Relaxed structures from a DFT study of interstitial H in SiC (F-43m)

They can include metastable forms, forms that only their symmetry keeps from distorting, and reference structures, such as a clean host or a free molecule. Many lattices were held, and may come from another functional.

A supercell with the defect (32 C, 1 H and 32 Si atoms, charge -1), relaxed in r2SCAN:
65
Lattice="0 8.7081 0 -8.7081 0 0 0 0 8.7081" pbc="T T T"
Si -4.359 4.349 0.001
Si -2.171 6.537 0.001
C -7.621 1.088 1.143
C -3.267 1.088 1.098
C -5.453 3.255 1.08
C -1.089 3.264 1.089
C -7.621 5.442 1.098
C -3.267 5.442 1.089
C -5.444 7.619 1.089
C -1.08 7.628 1.08
Si -6.531 0.002 2.188
Si -2.171 0 2.171
Si -8.707 2.177 2.188
Si -4.359 2.179 2.171
Si -6.529 4.349 2.171
Si -2.177 4.355 2.177
Si -4.353 6.531 2.177
Si -0.001 6.537 2.171
C -5.435 1.088 3.267
C -1.098 1.088 3.267
C -7.621 3.273 3.267
C -3.267 3.264 3.267
C -5.444 5.442 3.267
C -1.089 5.442 3.267
C -7.621 7.61 3.267
C -3.267 7.619 3.267
Si -8.707 0.002 4.341
Si -6.531 2.177 4.341
Si -4.359 0 4.359
Si -2.171 2.179 4.359
Si -0.001 4.349 4.359
Si -4.353 4.355 4.353
Si -6.529 6.537 4.359
Si -2.177 6.531 4.353
C -7.621 1.088 5.39
C -3.267 1.088 5.435
C -5.444 3.264 5.444
C -7.621 5.442 5.435
C -3.267 5.442 5.444
C -1.089 7.619 5.444
C -1.08 3.255 5.453
C -5.453 7.628 5.453
Si -2.188 0.001 6.531
Si -4.341 2.177 6.531
Si -2.171 4.349 6.529
Si -6.531 4.367 6.531
Si -8.707 6.52 6.531
Si -4.359 6.537 6.529
Si -6.572 0.042 6.572
Si -8.666 2.137 6.571
H -7.62 1.088 7.62
C -5.39 1.088 7.621
C -1.143 1.088 7.621
C -7.621 3.318 7.621
C -3.267 3.273 7.621
C -5.435 5.442 7.621
C -1.098 5.442 7.621
C -7.621 7.565 7.621
C -3.267 7.61 7.621
Si -8.666 0.042 8.666
Si -4.341 0.002 8.707
Si -6.571 2.137 8.666
Si -2.188 2.177 8.707
Si -8.707 4.367 8.707
Si -6.531 6.52 8.707

A supercell with the defect (108 C, 1 H and 108 Si atoms, charge -1), relaxed in r2SCAN:
217
Lattice="0 13.0622 0 -13.0622 0 0 0 0 13.0622" pbc="T T T"
Si -8.697 0.001 -0.001
Si -4.353 0 0
Si -6.532 2.178 0.001
Si -2.188 2.176 -0.001
Si -8.716 4.346 0.002
Si -4.355 4.356 -0.001
Si 0.001 4.365 -0.001
Si -10.885 6.53 0.001
Si -6.532 6.53 0
Si -2.179 6.532 -0.001
Si -8.706 8.707 -0.001
Si -4.353 8.709 0
Si 0 8.709 0
Si -10.886 10.874 -0.001
Si -6.53 10.883 -0.001
Si -2.169 10.894 0.002
C -11.973 1.089 1.143
C -7.614 1.088 1.095
C -3.271 1.089 1.095
C -9.807 3.255 1.079
C -5.443 3.267 1.09
C -1.089 3.266 1.089
C -11.974 5.448 1.095
C -7.62 5.442 1.088
C -3.267 5.444 1.09
C -9.795 7.62 1.09
C -5.443 7.62 1.089
C -1.09 7.619 1.09
C -11.973 9.791 1.095
C -7.619 9.795 1.09
C -3.265 9.798 1.088
C -9.797 11.974 1.089
C -5.443 11.972 1.09
C -1.078 11.985 1.078
Si -10.886 0.001 2.188
Si -6.53 0.001 2.179
Si -8.716 2.179 2.169
Si -4.355 2.176 2.179
Si 0.001 2.176 2.188
Si -10.883 4.346 2.169
Si -6.533 4.354 2.177
Si -2.176 4.353 2.176
Si -8.709 6.529 2.177
Si -4.354 6.531 2.177
Si 0.001 6.532 2.179
Si -10.886 8.707 2.179
Si -6.531 8.708 2.177
Si -2.176 8.711 2.176
Si -8.709 10.887 2.176
Si -4.352 10.886 2.176
Si -0.002 10.894 2.169
Si -2.169 13.061 2.169
C -9.791 1.088 3.272
C -5.443 1.088 3.269
C -1.095 1.089 3.271
C -11.975 3.272 3.272
C -7.62 3.265 3.265
C -3.267 3.267 3.267
C -9.797 5.442 3.265
C -5.443 5.443 3.266
C -1.09 5.444 3.267
C -11.974 7.62 3.269
C -7.619 7.619 3.266
C -3.266 7.62 3.266
C -9.796 9.795 3.267
C -5.442 9.796 3.266
C -1.088 9.798 3.265
C -11.973 11.968 3.271
C -7.619 11.972 3.267
C -3.265 11.974 3.265
Si -8.706 0.001 4.355
Si -4.353 0 4.353
Si 0 0 4.353
Si -10.885 2.178 4.353
Si -6.532 2.177 4.353
Si -2.179 2.176 4.355
Si -8.709 4.354 4.352
Si -4.354 4.354 4.354
Si 0.001 4.356 4.355
Si -10.885 6.53 4.353
Si -6.531 6.531 4.354
Si -2.177 6.531 4.354
Si -8.708 8.708 4.354
Si -4.354 8.709 4.354
Si 0 8.709 4.353
Si -10.886 10.883 4.355
Si -6.531 10.885 4.354
Si -2.176 10.886 4.352
C -11.974 1.088 5.443
C -7.617 1.088 5.443
C -3.269 1.088 5.443
C -9.796 3.267 5.443
C -5.443 3.266 5.443
C -1.09 3.267 5.443
C -11.974 5.445 5.443
C -7.619 5.443 5.442
C -3.266 5.443 5.443
C -9.796 7.619 5.443
C -5.443 7.62 5.443
C -1.089 7.62 5.443
C -11.974 9.794 5.443
C -7.619 9.796 5.443
C -3.266 9.796 5.442
C -9.795 11.972 5.443
C -5.443 11.973 5.443
C -1.09 11.972 5.443
Si -10.885 -0.001 6.532
Si -6.532 0 6.532
Si -2.179 0.001 6.53
Si -8.706 2.176 6.53
Si -4.353 2.177 6.532
Si -0.001 2.178 6.532
Si -10.886 4.356 6.53
Si -6.531 4.354 6.531
Si -2.177 4.354 6.533
Si -8.708 6.531 6.531
Si -4.354 6.531 6.531
Si 0 6.53 6.532
Si -10.885 8.709 6.532
Si -6.531 8.708 6.531
Si -2.177 8.708 6.531
Si -8.709 10.886 6.533
Si -4.354 10.885 6.531
Si 0.001 10.883 6.53
C -9.791 1.089 7.614
C -5.443 1.088 7.617
C -1.095 1.088 7.614
C -11.973 3.271 7.614
C -7.619 3.267 7.619
C -3.265 3.265 7.62
C -9.796 5.443 7.619
C -5.442 5.443 7.619
C -1.088 5.442 7.62
C -11.974 7.619 7.617
C -7.619 7.62 7.619
C -3.266 7.619 7.619
C -9.797 9.797 7.62
C -5.443 9.796 7.619
C -1.09 9.795 7.619
C -11.974 11.967 7.614
C -7.62 11.974 7.62
C -3.267 11.972 7.619
Si -4.355 0.001 8.706
Si 0.001 0.001 8.697
Si -10.886 2.176 8.698
Si -6.53 2.176 8.706
Si -2.169 2.179 8.716
Si -0.002 4.346 8.716
Si -8.71 4.352 8.71
Si -4.352 4.354 8.709
Si -10.886 6.532 8.706
Si -6.531 6.531 8.708
Si -2.177 6.529 8.709
Si -8.709 8.71 8.709
Si -4.354 8.708 8.708
Si 0.001 8.707 8.706
Si -10.883 10.893 8.716
Si -6.533 10.886 8.709
Si -2.176 10.887 8.709
Si -8.716 13.06 8.716
C -11.974 1.088 9.743
C -7.614 1.089 9.791
C -3.272 1.088 9.791
C -9.797 3.265 9.797
C -5.443 3.267 9.796
C -1.079 3.255 9.807
C -11.973 5.448 9.791
C -7.619 5.443 9.796
C -3.265 5.442 9.797
C -9.796 7.619 9.796
C -5.443 7.619 9.796
C -1.09 7.62 9.795
C -11.975 9.791 9.791
C -7.62 9.797 9.797
C -3.267 9.795 9.796
C -9.807 11.983 9.807
C -5.443 11.972 9.795
C -1.089 11.974 9.797
Si -10.927 0.041 10.927
Si -6.532 -0.001 10.885
Si -2.188 0.001 10.886
Si -13.021 2.136 10.927
Si -8.698 2.176 10.886
Si -4.353 2.178 10.885
Si -2.169 4.346 10.883
Si -10.886 4.365 10.886
Si -6.53 4.356 10.886
Si -8.706 6.532 10.886
Si -4.353 6.53 10.885
Si -0.001 6.53 10.885
Si -10.885 8.709 10.885
Si -6.532 8.709 10.885
Si -2.179 8.707 10.886
Si -8.716 10.893 10.883
Si -4.355 10.883 10.886
Si 0.001 10.874 10.886
H -11.973 1.089 11.973
C -9.743 1.088 11.974
C -5.443 1.088 11.974
C -1.143 1.089 11.973
C -11.974 3.32 11.974
C -7.614 3.271 11.973
C -3.272 3.272 11.975
C -9.791 5.448 11.973
C -5.443 5.445 11.974
C -1.095 5.448 11.974
C -11.974 7.619 11.974
C -7.617 7.619 11.974
C -3.269 7.62 11.974
C -9.791 9.791 11.975
C -5.443 9.794 11.974
C -1.095 9.791 11.973
C -11.973 11.919 11.973
C -7.614 11.967 11.974
C -3.271 11.968 11.973
Si -13.02 0.043 13.02
Si -10.927 2.136 13.021

A supercell with the defect (32 C, 1 H and 32 Si atoms, charge -1), relaxed in HSE06 with r2SCAN's correction to the forces for the k-mesh:
65
Lattice="0 8.6873 0 -8.6873 0 0 0 0 8.6873" pbc="T T T"
Si -4.349 4.339 0.001
Si -2.166 6.522 0.001
C -7.603 1.085 1.139
C -3.259 1.085 1.096
C -5.441 3.247 1.077
C -1.087 3.256 1.087
C -7.603 5.429 1.096
C -3.259 5.428 1.087
C -5.431 7.601 1.087
C -1.078 7.61 1.078
Si -6.515 0.001 2.183
Si -2.166 -0.001 2.166
Si -8.686 2.172 2.183
Si -4.348 2.174 2.166
Si -6.514 4.339 2.166
Si -2.172 4.345 2.172
Si -4.343 6.516 2.172
Si -0.001 6.522 2.166
C -5.422 1.085 3.259
C -1.096 1.085 3.259
C -7.603 3.265 3.259
C -3.259 3.256 3.259
C -5.431 5.428 3.259
C -1.087 5.428 3.259
C -7.603 7.592 3.259
C -3.259 7.6 3.259
Si -8.686 0.001 4.331
Si -4.349 -0.001 4.349
Si -6.515 2.172 4.331
Si -2.166 2.174 4.348
Si -4.343 4.345 4.343
Si -0.001 4.339 4.349
Si -6.514 6.522 4.349
Si -2.172 6.516 4.343
C -7.603 1.085 5.377
C -3.259 1.085 5.422
C -1.077 3.247 5.441
C -5.431 3.256 5.431
C -7.603 5.429 5.422
C -3.259 5.428 5.431
C -5.441 7.61 5.441
C -1.087 7.601 5.431
Si -2.183 0.001 6.515
Si -4.331 2.172 6.515
Si -2.166 4.339 6.514
Si -6.515 4.357 6.515
Si -8.686 6.505 6.515
Si -4.349 6.522 6.514
Si -6.555 0.042 6.555
Si -8.646 2.133 6.555
H -7.596 1.091 7.596
C -5.377 1.085 7.603
C -1.139 1.085 7.603
C -7.603 3.311 7.603
C -3.259 3.265 7.603
C -5.422 5.429 7.603
C -1.096 5.429 7.603
C -7.603 7.548 7.603
C -3.259 7.592 7.603
Si -8.647 0.04 8.647
Si -6.555 2.133 8.646
Si -4.331 0.001 8.686
Si -2.183 2.172 8.686
Si -8.686 4.357 8.686
Si -6.515 6.505 8.686

A supercell with the defect (32 C, 1 H and 32 Si atoms, charge -1), relaxed in PBEsol with r2SCAN's correction to the forces for the k-mesh:
65
Lattice="0 8.7165 0 -8.7165 0 0 0 0 8.7165" pbc="T T T"
Si -4.362 4.355 0.001
Si -2.174 6.543 0
C -7.628 1.089 1.142
C -3.27 1.089 1.099
C -5.458 3.259 1.082
C -1.09 3.267 1.09
C -7.628 5.447 1.099
C -3.27 5.447 1.091
C -5.449 7.626 1.09
C -1.081 7.635 1.081
Si -6.537 0.001 2.19
Si -2.174 0 2.174
Si -8.715 2.18 2.19
Si -4.362 2.181 2.174
Si -6.535 4.355 2.174
Si -2.179 4.36 2.179
Si -4.357 6.538 2.179
Si 0 6.543 2.174
C -5.44 1.088 3.27
C -1.099 1.089 3.27
C -7.628 3.276 3.27
C -3.27 3.268 3.27
C -5.449 5.447 3.27
C -1.091 5.447 3.27
C -7.628 7.617 3.27
C -3.27 7.626 3.27
Si -8.716 0.001 4.345
Si -6.537 2.18 4.345
Si -4.362 -0.001 4.362
Si -2.174 2.181 4.362
Si -4.357 4.36 4.357
Si -0.001 4.355 4.362
Si -6.535 6.543 4.362
Si -2.179 6.538 4.357
C -7.628 1.088 5.398
C -3.27 1.088 5.44
C -5.449 3.267 5.449
C -7.628 5.447 5.44
C -3.27 5.447 5.449
C -1.09 7.626 5.449
C -1.082 3.259 5.458
C -5.458 7.635 5.458
Si -2.19 0.001 6.537
Si -4.345 2.18 6.537
Si -6.537 4.371 6.537
Si -2.174 4.355 6.535
Si -8.715 6.526 6.537
Si -4.362 6.543 6.535
Si -6.573 0.037 6.573
Si -8.68 2.144 6.573
H -7.627 1.089 7.627
C -5.398 1.088 7.628
C -1.142 1.089 7.628
C -7.628 3.319 7.628
C -3.27 3.276 7.628
C -5.44 5.447 7.628
C -1.099 5.447 7.628
C -7.628 7.575 7.628
C -3.27 7.617 7.628
Si -8.679 0.037 8.68
Si -4.345 0.001 8.716
Si -6.573 2.144 8.68
Si -2.19 2.18 8.715
Si -8.716 4.371 8.716
Si -6.537 6.526 8.715
